Relaxed structures: RuWO5

Shear strain was applied to RuWO5 between [010] and [001]. The strain is the decrease of the right angle between them, in hundredths of a radian. Indices refer to the conventional cell of the ordered crystal (Amm2). Only the atoms relaxed in the strained cells.

RuWO5 (Amm2), +1.12% shear strain between [010] and [001], relaxed in PBEsol (VASP):
{"group": "Pm", "cell": {"a": 3.9, "b": 3.737, "c": 6.43, "beta": 107.01}, "sites": [["O", "1a", 0.1867, 0, 0.8673], ["O", "1a", 0.495, 0, 0.4914], ["O", "1a", 0.8208, 0, 0.1457], ["O", "1b", 0.3391, 0.5, 0.1862], ["O", "1b", 0.6568, 0.5, 0.8057], ["Ru", "1a", 0.655, 0, 0.8038], ["W", "1a", 0.3466, 0, 0.1999]]}

RuWO5 (Amm2), +2.25% shear strain between [010] and [001], relaxed in PBEsol (VASP):
{"group": "Pm", "cell": {"a": 3.9, "b": 3.737, "c": 6.41, "beta": 106.42}, "sites": [["O", "1a", 0.1897, 0, 0.8674], ["O", "1a", 0.494, 0, 0.4915], ["O", "1a", 0.8188, 0, 0.1456], ["O", "1b", 0.3353, 0.5, 0.1863], ["O", "1b", 0.6607, 0.5, 0.8056], ["Ru", "1a", 0.6581, 0, 0.8037], ["W", "1a", 0.3434, 0, 0.2]]}

RuWO5 (Amm2), +3.38% shear strain between [010] and [001], relaxed in PBEsol (VASP):
{"group": "Pm", "cell": {"a": 3.901, "b": 3.737, "c": 6.389, "beta": 105.83}, "sites": [["O", "1a", 0.1926, 0, 0.8675], ["O", "1a", 0.493, 0, 0.4915], ["O", "1a", 0.8168, 0, 0.1455], ["O", "1b", 0.3318, 0.5, 0.1866], ["O", "1b", 0.6644, 0.5, 0.8054], ["Ru", "1a", 0.6611, 0, 0.8036], ["W", "1a", 0.3403, 0, 0.2001]]}
